Relaxed structures: Li6SiMoO8

Biaxial strain was applied to Li6SiMoO8 in the (001) plane. Positive strain is tensile. Indices refer to the conventional cell of the ordered crystal (Pm). The atoms and the rest of the lattice relaxed, so that the only stress is the imposed one.

Li6SiMoO8 (Pm), -1.5% biaxial strain in the (001) plane, relaxed in PBE (VASP):
{"group": "Pm", "cell": {"a": 4.937, "b": 6.25, "c": 5.516, "beta": 90.07}, "sites": [["Li", "1a", 0.4843, 0, 0.204], ["Li", "1b", 0.994, 0.5, 0.8616], ["Li", "2c", 0.4792, 0.2837, 0.6544], ["Li", "2c", 0.9989, 0.2746, 0.3232], ["Mo", "1a", 0.0033, 0, 0.8289], ["O", "1a", 0.3631, 0, 0.8182], ["O", "1a", 0.8956, 0, 0.1369], ["O", "1b", 0.3806, 0.5, 0.8835], ["O", "1b", 0.8264, 0.5, 0.1658], ["O", "2c", 0.3863, 0.2831, 0.315], ["O", "2c", 0.8869, 0.2326, 0.6741], ["Si", "1b", 0.4925, 0.5, 0.1677]]}

Li6SiMoO8 (Pm), +1.5% biaxial strain in the (001) plane, relaxed in PBE (VASP):
{"group": "Pm", "cell": {"a": 5.087, "b": 6.44, "c": 5.411, "beta": 90.02}, "sites": [["Li", "1a", 0.4824, 0, 0.2064], ["Li", "1b", 0.9994, 0.5, 0.8607], ["Li", "2c", 0.0026, 0.2798, 0.3213], ["Li", "2c", 0.4818, 0.2829, 0.6567], ["Mo", "1a", 0.0037, 0, 0.8283], ["O", "1a", 0.3535, 0, 0.8155], ["O", "1a", 0.8985, 0, 0.1424], ["O", "1b", 0.3811, 0.5, 0.8784], ["O", "1b", 0.8187, 0.5, 0.1681], ["O", "2c", 0.3854, 0.2872, 0.3122], ["O", "2c", 0.8863, 0.2277, 0.6764], ["Si", "1b", 0.4927, 0.5, 0.1672]]}

Li6SiMoO8 (Pm), +3% biaxial strain in the (001) plane, relaxed in PBE (VASP):
{"group": "Pm", "cell": {"a": 5.162, "b": 6.536, "c": 5.364, "beta": 90.01}, "sites": [["Li", "1a", 0.4803, 0, 0.2064], ["Li", "1b", 0.0015, 0.5, 0.8609], ["Li", "2c", 0.0035, 0.2821, 0.3208], ["Li", "2c", 0.4825, 0.2829, 0.6576], ["Mo", "1a", 0.0046, 0, 0.8279], ["O", "1a", 0.3497, 0, 0.8144], ["O", "1a", 0.9009, 0, 0.1447], ["O", "1b", 0.3815, 0.5, 0.876], ["O", "1b", 0.8149, 0.5, 0.1694], ["O", "2c", 0.385, 0.2893, 0.311], ["O", "2c", 0.8871, 0.2253, 0.6773], ["Si", "1b", 0.4926, 0.5, 0.1671]]}

Li6SiMoO8 (Pm), +3% biaxial strain in the (001) plane, other dimensions held, relaxed in PBE (VASP):
{"group": "Pm", "cell": {"a": 5.162, "b": 6.536, "c": 5.462, "beta": 90.04}, "sites": [["Li", "1a", 0.4805, 0, 0.2055], ["Li", "1b", 0.0012, 0.5, 0.8652], ["Li", "2c", 0.0032, 0.2816, 0.3205], ["Li", "2c", 0.4806, 0.2845, 0.6571], ["Mo", "1a", 0.0038, 0, 0.8268], ["O", "1a", 0.3489, 0, 0.8142], ["O", "1a", 0.9005, 0, 0.1383], ["O", "1b", 0.3826, 0.5, 0.8808], ["O", "1b", 0.8157, 0.5, 0.1693], ["O", "2c", 0.3861, 0.2899, 0.3116], ["O", "2c", 0.888, 0.2252, 0.6769], ["Si", "1b", 0.4932, 0.5, 0.1678]]}
